Relaxed structures: Al8Ge

In Al8Ge, every Ge atom was replaced by Sn or Pb. Each began in the structure of Al8Ge, and the atoms and the lattice relaxed within its symmetry.

Al8Ge (I4/mmm), relaxed in PBEsol (our DFT code):
{"group": "I4/mmm", "cell": {"a": 8.67, "c": 3.922}, "sites": [["Al", "8h", 0.1684, 0.1684, 0.5], ["Al", "8i", 0, 0.3353, 0], ["Ge", "2a", 0, 0, 0]]}

Al8Ge (I4/mmm), relaxed in PBEsol+D3(BJ) (GPAW):
{"group": "I4/mmm", "cell": {"a": 8.562, "c": 3.879}, "sites": [["Al", "8h", 0.1683, 0.1683, 0.5], ["Al", "8i", 0, 0.3352, 0], ["Ge", "2a", 0, 0, 0]]}

Al8Ge (I4/mmm), relaxed in r2SCAN+rVV10 (our DFT code):
{"group": "I4/mmm", "cell": {"a": 8.604, "c": 3.909}, "sites": [["Al", "8h", 0.1686, 0.1686, 0.5], ["Al", "8i", 0, 0.3356, 0], ["Ge", "2a", 0, 0, 0]]}

Al8Ge (I4/mmm), relaxed in SCAN+rVV10 (VASP):
{"group": "I4/mmm", "cell": {"a": 8.651, "c": 3.91}, "sites": [["Al", "8h", 0.1688, 0.1688, 0.5], ["Al", "8i", 0, 0.3356, 0], ["Ge", "2a", 0, 0, 0]]}

Al8Ge (I4/mmm), relaxed in HSE06 (our DFT code):
{"group": "I4/mmm", "cell": {"a": 8.693, "c": 3.931}, "sites": [["Al", "8h", 0.1686, 0.1686, 0.5], ["Al", "8i", 0, 0.3356, 0], ["Ge", "2a", 0, 0, 0]]}

Al8Ge (I4/mmm), relaxed in LDA (CP2K):
{"group": "I4/mmm", "cell": {"a": 8.576, "c": 3.881}, "sites": [["Al", "8h", 0.1686, 0.1686, 0.5], ["Al", "8i", 0, 0.3355, 0], ["Ge", "2a", 0, 0, 0]]}

Al8Sn (I4/mmm), relaxed in PBEsol (our DFT code):
{"group": "I4/mmm", "cell": {"a": 8.867, "c": 3.991}, "sites": [["Al", "8h", 0.1745, 0.1745, 0.5], ["Al", "8i", 0, 0.34, 0], ["Sn", "2a", 0, 0, 0]]}

Al8Sn (I4/mmm), relaxed in PBEsol+D3(BJ) (GPAW):
{"group": "I4/mmm", "cell": {"a": 8.748, "c": 3.942}, "sites": [["Al", "8h", 0.1741, 0.1741, 0.5], ["Al", "8i", 0, 0.3398, 0], ["Sn", "2a", 0, 0, 0]]}

Al8Sn (I4/mmm), relaxed in r2SCAN+rVV10 (our DFT code):
{"group": "I4/mmm", "cell": {"a": 8.815, "c": 3.961}, "sites": [["Al", "8h", 0.1746, 0.1746, 0.5], ["Al", "8i", 0, 0.3402, 0], ["Sn", "2a", 0, 0, 0]]}

Al8Sn (I4/mmm), relaxed in SCAN+rVV10 (VASP):
{"group": "I4/mmm", "cell": {"a": 8.856, "c": 3.972}, "sites": [["Al", "8h", 0.1749, 0.1749, 0.5], ["Al", "8i", 0, 0.3405, 0], ["Sn", "2a", 0, 0, 0]]}

Al8Sn (I4/mmm), relaxed in HSE06 (our DFT code):
{"group": "I4/mmm", "cell": {"a": 8.903, "c": 3.991}, "sites": [["Al", "8h", 0.1747, 0.1747, 0.5], ["Al", "8i", 0, 0.3403, 0], ["Sn", "2a", 0, 0, 0]]}

Al8Sn (I4/mmm), relaxed in LDA (CP2K):
{"group": "I4/mmm", "cell": {"a": 8.769, "c": 3.947}, "sites": [["Al", "8h", 0.1746, 0.1746, 0.5], ["Al", "8i", 0, 0.3403, 0], ["Sn", "2a", 0, 0, 0]]}

Al8Pb (I4/mmm), relaxed in PBEsol (our DFT code):
{"group": "I4/mmm", "cell": {"a": 8.99, "c": 4.028}, "sites": [["Al", "8h", 0.1782, 0.1782, 0.5], ["Al", "8i", 0, 0.3425, 0], ["Pb", "2a", 0, 0, 0]]}

Al8Pb (I4/mmm), relaxed in PBEsol+D3(BJ) (GPAW):
{"group": "I4/mmm", "cell": {"a": 8.857, "c": 3.979}, "sites": [["Al", "8h", 0.1775, 0.1775, 0.5], ["Al", "8i", 0, 0.342, 0], ["Pb", "2a", 0, 0, 0]]}

Al8Pb (I4/mmm), relaxed in r2SCAN+rVV10 (our DFT code):
{"group": "I4/mmm", "cell": {"a": 8.93, "c": 4.009}, "sites": [["Al", "8h", 0.1784, 0.1784, 0.5], ["Al", "8i", 0, 0.3427, 0], ["Pb", "2a", 0, 0, 0]]}

Al8Pb (I4/mmm), relaxed in SCAN+rVV10 (VASP):
{"group": "I4/mmm", "cell": {"a": 8.954, "c": 3.999}, "sites": [["Al", "8h", 0.1776, 0.1776, 0.5], ["Al", "8i", 0, 0.3428, 0], ["Pb", "2a", 0, 0, 0]]}

Al8Pb (I4/mmm), relaxed in HSE06 (our DFT code):
{"group": "I4/mmm", "cell": {"a": 9.022, "c": 4.042}, "sites": [["Al", "8h", 0.1787, 0.1787, 0.5], ["Al", "8i", 0, 0.3428, 0], ["Pb", "2a", 0, 0, 0]]}

Al8Pb (I4/mmm), relaxed in LDA (CP2K):
{"group": "I4/mmm", "cell": {"a": 8.872, "c": 3.984}, "sites": [["Al", "8h", 0.1779, 0.1779, 0.5], ["Al", "8i", 0, 0.3424, 0], ["Pb", "2a", 0, 0, 0]]}

Al8Pb (I4/mmm), held on the lattice of Al8Ge, relaxed in r2SCAN (our DFT code):
{"group": "I4/mmm", "cell": {"a": 8.617, "c": 3.913}, "sites": [["Al", "8h", 0.1773, 0.1773, 0.5], ["Al", "8i", 0, 0.3424, 0], ["Pb", "2a", 0, 0, 0]]}

Al8Pb (I4/mmm), held on the lattice of Al8Ge, relaxed in PBEsol (our DFT code):
{"group": "I4/mmm", "cell": {"a": 8.67, "c": 3.922}, "sites": [["Al", "8h", 0.1772, 0.1772, 0.5], ["Al", "8i", 0, 0.342, 0], ["Pb", "2a", 0, 0, 0]]}

Al8Pb (I4/mmm), held on the lattice of Al8Ge, relaxed in PBEsol+D3(BJ) (GPAW):
{"group": "I4/mmm", "cell": {"a": 8.561, "c": 3.881}, "sites": [["Al", "8h", 0.1766, 0.1766, 0.5], ["Al", "8i", 0, 0.3418, 0], ["Pb", "2a", 0, 0, 0]]}

Al8Pb (I4/mmm), held on the lattice of Al8Ge, relaxed in r2SCAN+rVV10 (our DFT code):
{"group": "I4/mmm", "cell": {"a": 8.604, "c": 3.908}, "sites": [["Al", "8h", 0.1772, 0.1772, 0.5], ["Al", "8i", 0, 0.3423, 0], ["Pb", "2a", 0, 0, 0]]}

Al8Pb (I4/mmm), held on the lattice of Al8Ge, relaxed in SCAN+rVV10 (VASP):
{"group": "I4/mmm", "cell": {"a": 8.652, "c": 3.91}, "sites": [["Al", "8h", 0.1771, 0.1771, 0.5], ["Al", "8i", 0, 0.3425, 0], ["Pb", "2a", 0, 0, 0]]}

Al8Pb (I4/mmm), held on the lattice of Al8Ge, relaxed in HSE06 (our DFT code):
{"group": "I4/mmm", "cell": {"a": 8.696, "c": 3.93}, "sites": [["Al", "8h", 0.1774, 0.1774, 0.5], ["Al", "8i", 0, 0.3423, 0], ["Pb", "2a", 0, 0, 0]]}

Al8Pb (I4/mmm), held on the lattice of Al8Ge, relaxed in LDA (CP2K):
{"group": "I4/mmm", "cell": {"a": 8.577, "c": 3.88}, "sites": [["Al", "8h", 0.1768, 0.1768, 0.5], ["Al", "8i", 0, 0.3418, 0], ["Pb", "2a", 0, 0, 0]]}
